Crystal record: TiNb2MoN4 (P-3m1)

The starting structure is that of MoN (P6_3/mmc), with 1/2 of the Mo replaced by Nb and 1/4 of the Mo replaced by Ti in one ordered arrangement.

PBEsol: plane-wave DFT (VASP), gave the structure
PET-MAD-S 1.6: machine-learned potential, relaxed for itself

Computing times, on virtual CPUs of a shared server
Method | k-points | One run
PBEsol (VASP) | 15×15×4 | 2.5 min on 2 CPUs
r2SCAN (VASP) | 15×15×4 | 1.8 min on 6 CPUs
PET-MAD-S 1.6 | n/a | under 1 s on 1 CPU
One run is the wall time to compute the 8-atom cell from scratch, at fixed geometry with those k-points, plus any analysis of its bands, orbitals and charges, which differs between methods.

The density of states is a broadened average over interpolated bands, and can be 20% or more from the value at the Fermi level itself.

The crystal is trigonal (P-3m1). Its primitive cell in extended XYZ format, in Å:
8
Lattice="2.8979 0 0 -1.449 2.5097 0 0 0 11.1988" pbc="T T T"
N 0 1.673 4.249
N 1.449 0.837 6.95
N 1.449 0.837 9.78
N 0 1.673 1.419
Ti 0 0 5.599
Nb 0 0 2.832
Nb 0 0 8.367
Mo 0 0 0

At 0 K, PET-MAD-S 1.6 finds it unstable, with imaginary vibration in a supercell of 32 atoms (down to 193i cm⁻¹).

Method | Formation energy (eV/atom) | Bulk modulus (GPa) | Density of states within 0.4 eV of E_F (states/eV per atom)
PBEsol | −1.246 | n/a | 0.38
PET-MAD-S 1.6 | −1.237 | 266 | n/a